Relaxed structures: Nb4WMo5

Films of Nb4WMo5 with (110) faces were cut to different thicknesses. Each has the bulk's composition, and bare surfaces. The in-plane lattice was held at the bulk's, and all atoms relaxed.

The (110) surface of Nb4WMo5 (P4/mmm), 4.5 Å film, relaxed in r2SCAN:
20
Lattice="16.0666 0 0 0 4.5325 0 0 0 15.2504" pbc="T T F"
Nb 3.182 2.266 6.545
Nb 12.885 2.266 6.545
Mo 1.548 0 6.589
Mo 4.787 0 6.606
Mo 8.033 0 6.612
Mo 11.279 0 6.606
Mo 14.519 0 6.589
Nb 6.409 2.266 6.567
Nb 9.658 2.266 6.567
W 0 2.266 6.653
W 0 0 8.597
Mo 4.787 2.266 8.645
Mo 8.033 2.266 8.639
Mo 11.279 2.266 8.645
Nb 3.182 0 8.705
Nb 6.409 0 8.684
Nb 9.658 0 8.684
Nb 12.885 0 8.705
Mo 1.548 2.266 8.661
Mo 14.519 2.266 8.661

The (110) surface of Nb4WMo5 (P4/mmm), 4.5 Å film, relaxed in PBEsol:
20
Lattice="15.9473 0 0 0 4.5008 0 0 0 15.2504" pbc="T T F"
Mo 1.543 0 6.595
Mo 4.755 0 6.615
Mo 7.974 0 6.626
Mo 11.192 0 6.615
Mo 14.404 0 6.595
Nb 3.16 2.25 6.552
Nb 6.362 2.25 6.57
Nb 9.585 2.25 6.57
Nb 12.787 2.25 6.552
W 0 2.25 6.653
W 0 0 8.598
Mo 4.755 2.25 8.635
Mo 7.974 2.25 8.625
Mo 11.192 2.25 8.635
Nb 3.16 0 8.698
Nb 6.362 0 8.68
Nb 9.585 0 8.68
Nb 12.787 0 8.698
Mo 1.543 2.25 8.655
Mo 14.404 2.25 8.655

The (110) surface of Nb4WMo5 (P4/mmm), 6.8 Å film, relaxed in r2SCAN:
30
Lattice="16.0666 0 0 0 4.5325 0 0 0 17.5008" pbc="T T F"
Mo 4.805 0 6.531
Mo 8.033 0 6.517
Mo 11.262 0 6.531
Nb 3.201 2.266 6.501
Nb 6.423 2.266 6.512
Nb 9.643 2.266 6.512
Nb 12.866 2.266 6.501
Mo 1.533 0 6.568
Mo 14.533 0 6.568
W 0 2.266 6.651
W 0 0 8.75
Nb 3.201 0 8.75
Nb 6.42 0 8.75
Nb 9.647 0 8.75
Nb 12.865 0 8.75
Mo 1.579 2.266 8.75
Mo 4.799 2.266 8.75
Mo 8.033 2.266 8.75
Mo 11.267 2.266 8.75
Mo 14.488 2.266 8.75
Mo 1.533 0 10.933
Mo 14.533 0 10.933
W 0 2.266 10.85
Mo 4.805 0 10.97
Mo 8.033 0 10.984
Mo 11.262 0 10.97
Nb 3.201 2.266 11
Nb 6.423 2.266 10.988
Nb 9.643 2.266 10.988
Nb 12.866 2.266 11

The (110) surface of Nb4WMo5 (P4/mmm), 6.8 Å film, relaxed in PBEsol:
30
Lattice="15.9473 0 0 0 4.5008 0 0 0 17.5008" pbc="T T F"
Mo 7.974 0 6.544
Nb 3.178 2.25 6.515
Nb 6.376 2.25 6.527
Nb 9.571 2.25 6.527
Nb 12.77 2.25 6.515
Mo 1.529 0 6.587
Mo 4.771 0 6.557
Mo 11.176 0 6.557
Mo 14.419 0 6.587
W 0 2.25 6.66
W 0 0 8.75
Nb 3.179 0 8.75
Nb 6.373 0 8.75
Nb 9.574 0 8.75
Nb 12.768 0 8.75
Mo 1.576 2.25 8.75
Mo 4.768 2.25 8.75
Mo 7.974 2.25 8.75
Mo 11.18 2.25 8.75
Mo 14.372 2.25 8.75
W 0 2.25 10.841
Mo 1.529 0 10.914
Mo 4.771 0 10.944
Mo 11.176 0 10.944
Mo 14.419 0 10.914
Mo 7.974 0 10.956
Nb 3.178 2.25 10.986
Nb 6.376 2.25 10.974
Nb 9.571 2.25 10.974
Nb 12.77 2.25 10.986

The (110) surface of Nb4WMo5 (P4/mmm), 9.0 Å film, relaxed in r2SCAN:
40
Lattice="16.0666 0 0 0 4.5325 0 0 0 19.7512" pbc="T T F"
Mo 4.791 0 6.521
Mo 8.033 0 6.511
Mo 11.276 0 6.521
Nb 3.184 2.266 6.51
Nb 6.415 2.266 6.519
Nb 9.652 2.266 6.519
Nb 12.883 2.266 6.51
Mo 1.536 0 6.573
Mo 14.531 0 6.573
W 0 2.266 6.667
Nb 3.202 0 8.728
Nb 6.421 0 8.726
Nb 9.646 0 8.726
Nb 12.864 0 8.728
Mo 4.801 2.266 8.722
Mo 8.033 2.266 8.722
Mo 11.266 2.266 8.722
W 0 0 8.752
Mo 1.57 2.266 8.75
Mo 14.496 2.266 8.75
Mo 1.57 0 11.001
Mo 4.801 0 11.03
Mo 8.033 0 11.029
Mo 11.266 0 11.03
Mo 14.496 0 11.001
W 0 2.266 11
Nb 3.202 2.266 11.023
Nb 6.421 2.266 11.025
Nb 9.646 2.266 11.025
Nb 12.864 2.266 11.023
W 0 0 13.084
Nb 3.184 0 13.241
Nb 6.415 0 13.232
Nb 9.652 0 13.232
Nb 12.883 0 13.241
Mo 1.536 2.266 13.178
Mo 4.791 2.266 13.23
Mo 8.033 2.266 13.24
Mo 11.276 2.266 13.23
Mo 14.531 2.266 13.178

The (110) surface of Nb4WMo5 (P4/mmm), 9.0 Å film, relaxed in PBEsol:
40
Lattice="15.9473 0 0 0 4.5008 0 0 0 19.7512" pbc="T T F"
Mo 7.974 0 6.548
Nb 3.161 2.25 6.538
Nb 6.369 2.25 6.542
Nb 9.578 2.25 6.542
Nb 12.786 2.25 6.538
Mo 1.532 0 6.598
Mo 4.763 0 6.555
Mo 11.185 0 6.555
Mo 14.416 0 6.598
W 0 2.25 6.684
Nb 3.18 0 8.737
Nb 6.374 0 8.737
Nb 9.574 0 8.737
Nb 12.767 0 8.737
Mo 4.768 2.25 8.732
Mo 7.974 2.25 8.732
Mo 11.18 2.25 8.732
W 0 0 8.761
Mo 1.566 2.25 8.76
Mo 14.381 2.25 8.76
Mo 1.566 0 10.991
Mo 4.768 0 11.019
Mo 7.974 0 11.019
Mo 11.18 0 11.019
Mo 14.381 0 10.991
W 0 2.25 10.99
Nb 3.18 2.25 11.014
Nb 6.374 2.25 11.014
Nb 9.574 2.25 11.014
Nb 12.767 2.25 11.014
W 0 0 13.067
Nb 3.161 0 13.213
Nb 6.369 0 13.209
Nb 9.578 0 13.209
Nb 12.786 0 13.213
Mo 1.532 2.25 13.153
Mo 4.763 2.25 13.196
Mo 7.974 2.25 13.203
Mo 11.185 2.25 13.196
Mo 14.416 2.25 13.153
